Crystal record: Mg4ZnS4Se (P1)

Mg4ZnS4Se was derived from Cd5S4Se (I-4; itself made from CdS by substitution) by replacing 20% of the Cd by Zn in an ordered pattern, then replacing Cd by Mg.

Method
The geometry is from HSE06 (VASP, 450 eV cutoff). Values from r2SCAN (VASP) and the machine-learned potential PET-OMat-S follow a separate relaxation.

Computing times, on virtual CPUs of a shared AMD EPYC server
Method | k-points | One run
HSE06 (VASP) | 3×3×2 | 5.4 min on 6 CPUs
r2SCAN (VASP) | 6×6×4 | 4.7 min on 8 CPUs
PET-OMat-S | n/a | under 1 s on 1 CPU
One run is the wall time to compute the 10-atom cell from scratch, at fixed geometry with those k-points, plus any analysis of its bands, orbitals and charges, which differs between methods. Semilocal runs correct the energies, forces and stresses of HSE06 (VASP) for a coarse k-mesh, and a single run's time leaves them out.

The formation energy's elemental references include the S8 molecule. The HSE06 k-mesh is coarse, which can put its gap about 0.1 eV off.

Structure
The crystal is triclinic, P1 (No. 1), with a = 5.671 Å, b = 6.925 Å, c = 6.940 Å, α = 80.4°, β = 66.0°, γ = 65.9°. Its sites are S (0.458, 0.894, 0.705), (0.654, 0.305, 0.901), (0.845, 0.702, 0.091), (0.052, 0.098, 0.297); Se (0.238, 0.500, 0.508); Zn (0.785, 0.602, 0.809); Mg (0.003, 0.999, 0.997), (0.194, 0.401, 0.188), (0.407, 0.806, 0.399), (0.614, 0.192, 0.604).

Properties
Property | Method and value
Band gap (eV) | HSE06 gives 4.04, r2SCAN gives 3.61
Formation energy (eV/atom) | HSE06 gives −1.395, r2SCAN gives −1.476, PET-OMat-S gives −1.261
Volume per atom (Å³) | HSE06 gives 22.73, r2SCAN gives 22.62, PET-OMat-S gives 23.22
Bulk modulus (GPa) | PET-OMat-S gives 55
Harmonic-mean electron mass (m_e) | r2SCAN gives 0.251
Harmonic-mean hole mass (m_e) | r2SCAN gives 0.66

In HSE06 the gap is direct; the valence edge is mainly S p and Se p; the conduction edge is mainly S s and Mg s.

Stability
At 0 K, PET-OMat-S finds no imaginary vibration in a supercell of 80 atoms.